Relaxed structures from a DFT study of 3C-SiC (F-43m) with Sb on 6.25% of the C sites (3.0×10²¹ cm⁻³); periodic array of neutral dopants, at the undoped r2SCAN lattice

They can include metastable forms, forms that only their symmetry keeps from distorting, and reference structures, such as a clean host or a free molecule. Many lattices were held, and may come from another functional.

A doped cell (Si16C15Sb), relaxed in r2SCAN on the undoped crystal's lattice:
{"group": "I-43m", "cell": {"a": 8.713}, "sites": [["C", "6b", 0, 0, 0.5], ["C", "24g", 0.0005, 0.2566, 0.2566], ["Sb", "2a", 0, 0, 0], ["Si", "8c", 0.1533, 0.1533, 0.8467], ["Si", "24g", 0.1218, 0.1218, 0.3757]]}
